Relaxed structures: Sn2S3Te

In Sn2S3Te, one Te atom in 4 was replaced by P, Cl or Bi. All runs used one cell of 24 atoms, in which the atoms and the lattice relaxed.

Sn2S3Te (R-3m), relaxed in PBE+D3 (CP2K):
{"group": "R-3m", "cell": {"a": 7.824, "c": 17.992}, "sites": [["S", "18h", 0.02, 0.51, 0.7521], ["Sn", "3a", 0, 0, 0], ["Sn", "9d", 0, 0.5, 0.5], ["Te", "6c", 0, 0, 0.2705]]}

P substituting for Te in Sn2S3Te (R-3m), 1 in 4, relaxed in PBEsol (VASP):
{"group": "R3m", "cell": {"a": 7.669, "c": 35.235}, "sites": [["P", "3a", 0, 0, 0.6263], ["S", "9b", 0.0161, 0.5081, 0.6253], ["S", "9b", 0.0183, 0.5091, 0.124], ["S", "9b", 0.1739, 0.3478, 0.2082], ["S", "9b", 0.1751, 0.3501, 0.7093], ["Sn", "3a", 0, 0, 0.0001], ["Sn", "3a", 0, 0, 0.5005], ["Sn", "9b", 0.0003, 0.5001, 0.7499], ["Sn", "9b", 0.0112, 0.5056, 0.2518], ["Te", "3a", 0, 0, 0.1364], ["Te", "3a", 0, 0, 0.3636], ["Te", "3a", 0, 0, 0.8678]]}

P substituting for Te in Sn2S3Te (R-3m), 1 in 4, relaxed in PBE+D3 (CP2K):
{"group": "R3m", "cell": {"a": 7.77, "c": 35.71}, "sites": [["P", "3a", 0, 0, 0.6261], ["S", "9b", 0.0155, 0.5077, 0.6254], ["S", "9b", 0.0177, 0.5088, 0.1241], ["S", "9b", 0.1737, 0.3475, 0.2082], ["S", "9b", 0.1745, 0.349, 0.7092], ["Sn", "3a", 0, 0, 0.0001], ["Sn", "3a", 0, 0, 0.5005], ["Sn", "9b", 0.0003, 0.5001, 0.7498], ["Sn", "9b", 0.0105, 0.5052, 0.2518], ["Te", "3a", 0, 0, 0.1361], ["Te", "3a", 0, 0, 0.3639], ["Te", "3a", 0, 0, 0.8677]]}

Cl substituting for Te in Sn2S3Te (R-3m), 1 in 4, relaxed in PBEsol (VASP):
{"group": "R3m", "cell": {"a": 7.661, "c": 35.491}, "sites": [["Cl", "3a", 0, 0, 0.3727], ["S", "9b", 0.0148, 0.5074, 0.6242], ["S", "9b", 0.0197, 0.5098, 0.1221], ["S", "9b", 0.1755, 0.3509, 0.208], ["S", "9b", 0.1758, 0.3516, 0.7081], ["Sn", "3a", 0, 0, 0.5002], ["Sn", "3a", 0, 0, 0.9979], ["Sn", "9b", 0.0137, 0.5068, 0.7514], ["Sn", "9b", 0.1671, 0.3342, 0.5831], ["Te", "3a", 0, 0, 0.1392], ["Te", "3a", 0, 0, 0.6355], ["Te", "3a", 0, 0, 0.8638]]}

Cl substituting for Te in Sn2S3Te (R-3m), 1 in 4, relaxed in PBE+D3 (CP2K):
{"group": "R3m", "cell": {"a": 7.767, "c": 35.945}, "sites": [["Cl", "3a", 0, 0, 0.6282], ["S", "9b", 0.0173, 0.5086, 0.1253], ["S", "9b", 0.0178, 0.5089, 0.6252], ["S", "9b", 0.1736, 0.3472, 0.709], ["S", "9b", 0.1764, 0.3528, 0.2112], ["Sn", "3a", 0, 0, 0.0021], ["Sn", "3a", 0, 0, 0.4996], ["Sn", "9b", 0.0014, 0.5007, 0.7501], ["Sn", "9b", 0.1736, 0.3472, 0.5819], ["Te", "3a", 0, 0, 0.136], ["Te", "3a", 0, 0, 0.3648], ["Te", "3a", 0, 0, 0.861]]}

Bi substituting for Te in Sn2S3Te (R-3m), 1 in 4, spin-polarized, relaxed in PBEsol (VASP):
{"group": "R3m", "cell": {"a": 7.709, "c": 35.305}, "sites": [["Bi", "3a", 0, 0, 0.3545], ["S", "9b", 0.0164, 0.5082, 0.1257], ["S", "9b", 0.0183, 0.5092, 0.6257], ["S", "9b", 0.1738, 0.3475, 0.7085], ["S", "9b", 0.1758, 0.3517, 0.2093], ["Sn", "3a", 0, 0, 0.0019], ["Sn", "3a", 0, 0, 0.5002], ["Sn", "9b", 0.0048, 0.5024, 0.2504], ["Sn", "9b", 0.1696, 0.3393, 0.083], ["Te", "3a", 0, 0, 0.1336], ["Te", "3a", 0, 0, 0.6366], ["Te", "3a", 0, 0, 0.8652]]}

Bi substituting for Te in Sn2S3Te (R-3m), 1 in 4, spin-polarized, relaxed in PBE+D3 (CP2K):
{"group": "R3m", "cell": {"a": 7.822, "c": 35.804}, "sites": [["Bi", "3a", 0, 0, 0.3556], ["S", "9b", 0.0167, 0.5084, 0.1255], ["S", "9b", 0.0188, 0.5094, 0.6255], ["S", "9b", 0.1739, 0.3477, 0.7085], ["S", "9b", 0.1758, 0.3517, 0.2094], ["Sn", "3a", 0, 0, 0.0018], ["Sn", "3a", 0, 0, 0.5001], ["Sn", "9b", 0.0047, 0.5023, 0.2504], ["Sn", "9b", 0.1693, 0.3385, 0.0831], ["Te", "3a", 0, 0, 0.1335], ["Te", "3a", 0, 0, 0.6363], ["Te", "3a", 0, 0, 0.8655]]}
